Relaxed structures: Sr2CuNi3Sb4

In Sr2CuNi3Sb4, one Ni atom in 9 (5-fold site) was replaced by Co, Ag or Pt. All runs used one cell of 30 atoms, in which the atoms and the lattice relaxed.

Sr2CuNi3Sb4 (C222), relaxed in PBEsol:
{"group": "C222", "cell": {"a": 6.321, "b": 6.334, "c": 10.195}, "sites": [["Cu", "2b", 0, 0.5, 0], ["Ni", "2a", 0, 0, 0], ["Ni", "4k", 0.25, 0.25, 0.6213], ["Sb", "2c", 0, 0.5, 0.5], ["Sb", "2d", 0, 0, 0.5], ["Sb", "4k", 0.25, 0.25, 0.8694], ["Sr", "4k", 0.25, 0.25, 0.2428]]}

Co substituting for Ni (5-fold site) in Sr2CuNi3Sb4 (C222), 1 in 9, relaxed in PBEsol:
30
Lattice="-4.4723 4.4721 0 -4.4699 -8.9419 0 0 0 10.1831" pbc="T T T"
Cu -2.235 -2.235 0.003
Ni -4.472 0.001 0.005
Sb -6.707 -4.47 1.311
Sb -2.234 -4.469 1.337
Sb -2.236 -0.001 1.337
Sr -4.47 -6.706 2.492
Sr -4.478 -2.24 2.478
Sr -4.466 2.242 2.478
Ni -6.707 -4.47 3.849
Ni -6.703 0.004 3.861
Ni -2.24 -0.002 3.861
Sb -4.467 -8.931 5.094
Sb -6.696 -6.703 5.097
Sb -4.474 -4.482 5.094
Sb -6.717 -2.237 5.097
Sb -2.235 -2.235 5.108
Sb -4.472 0.001 5.109
Co -4.47 -6.706 6.262
Ni -4.477 -2.242 6.342
Ni -4.466 2.243 6.342
Sr -6.707 -4.47 7.713
Sr -6.694 0.015 7.719
Sr -2.249 -0.013 7.719
Sb -4.47 -6.706 8.756
Sb -4.494 -2.256 8.876
Sb -4.449 2.257 8.876
Ni -4.488 -8.879 10.177
Cu -6.639 -6.724 10.179
Ni -4.452 -4.533 10.177
Cu -6.774 -2.216 10.179

Co substituting for Ni (5-fold site) in Sr2CuNi3Sb4 (C222), 1 in 9, relaxed in r2SCAN:
30
Lattice="-4.5155 4.5151 0 -4.5097 -9.0245 0 0 0 10.2768" pbc="T T T"
Cu -2.256 -2.256 0.004
Ni -4.514 0.002 0.006
Sb -6.768 -4.51 1.328
Sb -2.256 -4.512 1.349
Sb -2.256 0.001 1.349
Sr -4.511 -6.768 2.515
Sr -4.518 -2.26 2.5
Sr -4.509 2.264 2.5
Ni -6.768 -4.51 3.905
Ni -6.769 0.003 3.909
Ni -2.259 0.001 3.909
Sb -4.507 -9.012 5.142
Sb -6.755 -6.764 5.145
Sb -4.514 -4.523 5.142
Sb -6.782 -2.256 5.145
Sb -2.256 -2.256 5.151
Sb -4.514 0.002 5.152
Co -4.511 -6.768 6.313
Ni -4.517 -2.26 6.383
Ni -4.51 2.264 6.383
Sr -6.768 -4.51 7.785
Sr -6.758 0.016 7.79
Sr -2.27 -0.012 7.79
Sb -4.511 -6.768 8.843
Sb -4.533 -2.272 8.952
Sb -4.494 2.276 8.952
Ni -4.526 -8.965 10.271
Cu -6.705 -6.782 10.273
Ni -4.495 -4.57 10.271
Cu -6.832 -2.238 10.273

Co substituting for Ni (5-fold site) in Sr2CuNi3Sb4 (C222), 1 in 9, relaxed in HSE06:
30
Lattice="-4.515 4.5125 0 -4.4925 -9.0026 0 0 0 10.2489" pbc="T T T"
Cu -2.25 -2.249 0.003
Ni -4.507 0.007 0.007
Sb -6.754 -4.494 1.315
Sb -2.249 -4.501 1.337
Sb -2.251 0.003 1.337
Sr -4.496 -6.75 2.512
Sr -4.509 -2.249 2.486
Sr -4.506 2.264 2.486
Ni -6.754 -4.494 3.913
Ni -6.758 0.011 3.909
Ni -2.257 0.004 3.909
Sb -4.492 -8.998 5.129
Sb -6.744 -6.746 5.132
Sb -4.501 -4.502 5.129
Sb -6.763 -2.242 5.132
Sb -2.25 -2.249 5.139
Sb -4.507 0.007 5.139
Co -4.496 -6.75 6.273
Ni -4.505 -2.246 6.356
Ni -4.51 2.261 6.356
Sr -6.754 -4.494 7.768
Sr -6.749 0.025 7.778
Sr -2.266 -0.01 7.778
Sb -4.496 -6.75 8.806
Sb -4.528 -2.265 8.941
Sb -4.487 2.28 8.941
Ni -4.511 -8.934 10.241
Cu -6.677 -6.764 10.243
Ni -4.481 -4.566 10.241
Cu -6.831 -2.224 10.243

Ag substituting for Ni (5-fold site) in Sr2CuNi3Sb4 (C222), 1 in 9, relaxed in PBEsol:
30
Lattice="-4.5068 4.4986 0 -4.4895 -8.9799 0 0 0 10.3165" pbc="T T T"
Ni -4.533 -4.32 0.043
Cu -6.554 -2.269 0.04
Cu -2.448 2.281 0.04
Ni -4.469 4.332 0.043
Sb -2.246 -4.49 1.318
Sb -2.249 0.003 1.318
Sb -6.746 -4.484 1.374
Sr -4.492 -6.733 2.479
Sr -4.47 -2.213 2.471
Sr -4.532 2.225 2.471
Ni -6.746 -4.484 3.893
Ni -6.735 0.028 3.871
Ni -2.267 -0.016 3.871
Sb -4.488 -4.416 5.083
Sb -6.678 -2.23 5.084
Sb -2.248 -2.244 5.13
Sb -4.501 0.006 5.122
Sb -2.324 2.242 5.084
Sb -4.514 4.427 5.083
Ni -4.477 -2.22 6.374
Ni -4.525 2.232 6.374
Ag -4.492 -6.733 6.683
Sr -6.746 -4.484 7.842
Sr -2.259 -4.51 7.807
Sr -2.237 0.023 7.807
Sb -4.444 -2.198 8.903
Sb -4.558 2.209 8.903
Sb -4.492 -6.733 9.341
Cu -2.248 -2.244 10.293
Ni -4.501 0.006 10.284

Ag substituting for Ni (5-fold site) in Sr2CuNi3Sb4 (C222), 1 in 9, relaxed in r2SCAN:
30
Lattice="-4.5509 4.542 0 -4.5365 -9.0696 0 0 0 10.411" pbc="T T T"
Ni -4.584 -4.379 0.042
Cu -6.632 -2.295 0.041
Cu -2.46 2.305 0.041
Ni -4.508 4.388 0.042
Sb -2.267 -4.533 1.332
Sb -2.274 0.001 1.332
Sb -6.814 -4.53 1.389
Sr -4.539 -6.801 2.506
Sr -4.514 -2.236 2.486
Sr -4.578 2.245 2.486
Ni -6.814 -4.53 3.943
Ni -6.796 0.033 3.926
Ni -2.296 -0.023 3.926
Sb -4.533 -4.444 5.128
Sb -6.728 -2.252 5.129
Sb -2.364 2.262 5.129
Sb -4.56 4.453 5.128
Sb -2.271 -2.266 5.181
Sb -4.546 0.005 5.174
Ni -4.517 -2.239 6.424
Ni -4.575 2.248 6.424
Ag -4.539 -6.801 6.725
Sr -2.281 -4.554 7.881
Sr -6.814 -4.53 7.905
Sr -2.26 0.022 7.881
Sb -4.495 -2.226 8.993
Sb -4.597 2.235 8.993
Sb -4.539 -6.801 9.406
Cu -2.271 -2.266 10.386
Ni -4.546 0.005 10.378

Ag substituting for Ni (5-fold site) in Sr2CuNi3Sb4 (C222), 1 in 9, relaxed in HSE06:
30
Lattice="-4.5449 4.5356 0 -4.521 -9.0474 0 0 0 10.417" pbc="T T T"
Ni -4.57 -4.382 0.039
Cu -6.628 -2.284 0.036
Cu -2.446 2.3 0.036
Ni -4.504 4.398 0.039
Sb -6.804 0.012 1.323
Sb -2.27 0.004 1.323
Sb -6.797 -4.516 1.378
Sr -4.525 -6.784 2.505
Sr -4.506 -2.231 2.469
Sr -4.568 2.247 2.469
Ni -6.797 -4.516 3.94
Ni -6.775 0.047 3.942
Ni -2.299 -0.031 3.942
Sb -4.52 -4.424 5.126
Sb -6.706 -2.242 5.128
Sb -2.368 2.258 5.128
Sb -4.553 4.44 5.126
Sb -2.264 -2.26 5.184
Sb -4.537 0.008 5.173
Ni -4.503 -2.226 6.425
Ni -4.571 2.242 6.425
Ag -4.525 -6.784 6.739
Sr -6.797 -4.516 7.921
Sr -2.266 -4.536 7.897
Sr -2.263 0.016 7.897
Sb -4.485 -2.218 9.009
Sb -4.589 2.234 9.009
Sb -4.525 -6.784 9.423
Cu -2.264 -2.26 10.398
Ni -4.537 0.008 10.389

Pt substituting for Ni (5-fold site) in Sr2CuNi3Sb4 (C222), 1 in 9, relaxed in PBEsol:
30
Lattice="-4.4961 4.4909 0 -4.484 -8.9696 0 0 0 10.2636" pbc="T T T"
Ni -4.522 -4.379 0.032
Cu -6.612 -2.27 0.026
Cu -2.372 2.278 0.026
Ni -4.462 4.387 0.032
Sb -2.249 -4.491 1.32
Sb -2.24 0.008 1.32
Sb -6.734 -4.481 1.373
Sr -4.486 -6.726 2.495
Sr -4.467 -2.217 2.47
Sr -4.517 2.225 2.47
Ni -6.734 -4.481 3.892
Ni -6.734 0.011 3.863
Ni -2.25 -0.003 3.863
Sb -4.479 -4.439 5.088
Sb -6.691 -2.229 5.09
Sb -2.244 -2.241 5.116
Sb -4.492 0.004 5.112
Sb -2.293 2.237 5.09
Sb -4.505 4.447 5.088
Ni -4.476 -2.227 6.35
Ni -4.508 2.235 6.35
Pt -4.486 -6.726 6.504
Sr -6.734 -4.481 7.782
Sr -2.263 -4.509 7.773
Sr -2.225 0.026 7.773
Sb -4.459 -2.214 8.878
Sb -4.525 2.222 8.878
Sb -4.486 -6.726 9.145
Cu -2.244 -2.241 10.248
Ni -4.492 0.004 10.244

Pt substituting for Ni (5-fold site) in Sr2CuNi3Sb4 (C222), 1 in 9, relaxed in r2SCAN:
30
Lattice="-4.5372 4.5319 0 -4.5239 -9.0505 0 0 0 10.3558" pbc="T T T"
Ni -4.56 -4.437 0.029
Cu -6.688 -2.287 0.025
Cu -2.377 2.296 0.025
Ni -4.505 4.446 0.029
Sb -2.266 -4.529 1.337
Sb -2.262 0.006 1.337
Sb -6.795 -4.521 1.383
Sr -4.526 -6.787 2.52
Sr -4.509 -2.238 2.49
Sr -4.557 2.247 2.49
Ni -6.795 -4.521 3.94
Ni -6.794 0.012 3.917
Ni -2.272 -0.003 3.917
Sb -4.519 -4.475 5.135
Sb -6.748 -2.249 5.137
Sb -2.317 2.257 5.137
Sb -4.547 4.484 5.135
Sb -2.264 -2.262 5.166
Sb -4.533 0.004 5.162
Ni -4.517 -2.248 6.398
Ni -4.548 2.257 6.398
Pt -4.526 -6.787 6.535
Sr -6.795 -4.521 7.845
Sr -2.281 -4.547 7.843
Sr -2.247 0.024 7.843
Sb -4.506 -2.24 8.965
Sb -4.559 2.249 8.965
Sb -4.526 -6.787 9.2
Cu -2.264 -2.262 10.34
Ni -4.533 0.004 10.336

Pt substituting for Ni (5-fold site) in Sr2CuNi3Sb4 (C222), 1 in 9, relaxed in HSE06:
30
Lattice="-4.5352 4.5309 0 -4.5067 -9.0332 0 0 0 10.3366" pbc="T T T"
Ni -4.544 -4.449 0.028
Cu -6.694 -2.27 0.022
Cu -2.357 2.289 0.022
Ni -4.508 4.468 0.028
Sb -2.26 -4.521 1.326
Sb -2.256 0.009 1.326
Sb -6.779 -4.507 1.367
Sr -4.511 -6.773 2.511
Sr -4.5 -2.23 2.473
Sr -4.551 2.249 2.473
Ni -6.779 -4.507 3.935
Ni -6.779 0.024 3.919
Ni -2.272 -0.005 3.919
Sb -4.506 -4.463 5.125
Sb -6.735 -2.237 5.126
Sb -2.317 2.257 5.126
Sb -4.545 4.482 5.125
Sb -2.258 -2.256 5.16
Sb -4.526 0.01 5.155
Ni -4.507 -2.239 6.382
Ni -4.544 2.258 6.382
Pt -4.511 -6.773 6.51
Sr -6.779 -4.507 7.842
Sr -2.266 -4.532 7.842
Sr -2.251 0.02 7.842
Sb -4.502 -2.238 8.965
Sb -4.55 2.257 8.965
Sb -4.511 -6.773 9.173
Cu -2.258 -2.256 10.324
Ni -4.526 0.01 10.321
